Crystal record: In3B2PAs4 (Imm2)

The starting structure is that of InAs (F-43m), with 1/5 of the As replaced by P and 2/5 of the In replaced by B in one ordered arrangement.

Our DFT code relaxed the cell in r2SCAN, with our DFT code's soft PAW datasets, plane waves to 500 eV, Gaussian smearing of 0.1 eV. A copy was also relaxed with PBEsol (our DFT code) and the machine-learned potential PET-OMat-S.

Computing times, on virtual CPUs of a shared AMD EPYC server
Method | k-points | One run
r2SCAN (our DFT code) | 8×8×8 | 1.8 min on 2 CPUs
r2SCAN (VASP) | 8×8×8 | not given
PBEsol (our DFT code) | 8×8×8 | 2.5 min on 1 CPU
MS1 (VASP) | 8×8×8 | not given
r2SCAN+D4 (our DFT code) | 8×8×8 | 2.7 min on 2 CPUs
HSE06 (our DFT code) | 8×8×8 | 94 s on 16 CPUs
HISS (our DFT code) | 8×8×8 | 92 s on 16 CPUs
PET-OMat-S | n/a | under 1 s on 1 CPU
One run is the wall time to compute the 10-atom cell from scratch, at fixed geometry with those k-points, plus any analysis of its bands, orbitals and charges, which differs between methods.

The formation energy's elemental references include orthorhombic P. The hardness isn't simulated, but is estimated as 0.151 times the shear modulus, by Teter's empirical rule. In tests on known covalent crystals, that was typically within 20% of the measured hardness, and at times 50% off. It leaves out the hardening of real samples by alloying, dopants and other defects. The density of states is a broadened average over interpolated bands, and can be 20% or more from the value at the Fermi level itself.

The crystal is orthorhombic (Imm2). Its primitive cell in fractional coordinates:
a, b, c = 3.809, 3.84, 14.864 Å; α, β, γ = 97.42°, 82.64°, 90°
B 0.9436 0.5564 0.1128
B 0.7552 0.7448 0.4896
P 0.4083 0.5917 0.1833
As 0.9816 0.0184 0.0368
As 0.7931 0.2069 0.4138
As 0.2171 0.7829 0.5659
As 0.5992 0.4008 0.8015
In 0.3528 0.1472 0.2945
In 0.1577 0.3423 0.6845
In 0.5413 0.9587 0.9173

At 0 K, PBEsol finds no imaginary vibration at the zone centre. In r2SCAN it is unstable against its elements.

Property | r2SCAN | PBEsol | PET-OMat-S
Formation energy (eV/atom) | 0.039 | 0.154 | 0.141
Volume per atom (Å³) | 21.38 | 21.02 | 21.90
Bulk modulus (GPa) | n/a | 78 | 70
Vickers hardness estimate (GPa) | n/a | 5.1 | 4.2
Density of states at E_F (states/eV per atom) | 0.03 | 0.08 | n/a

It has no band gap in r2SCAN.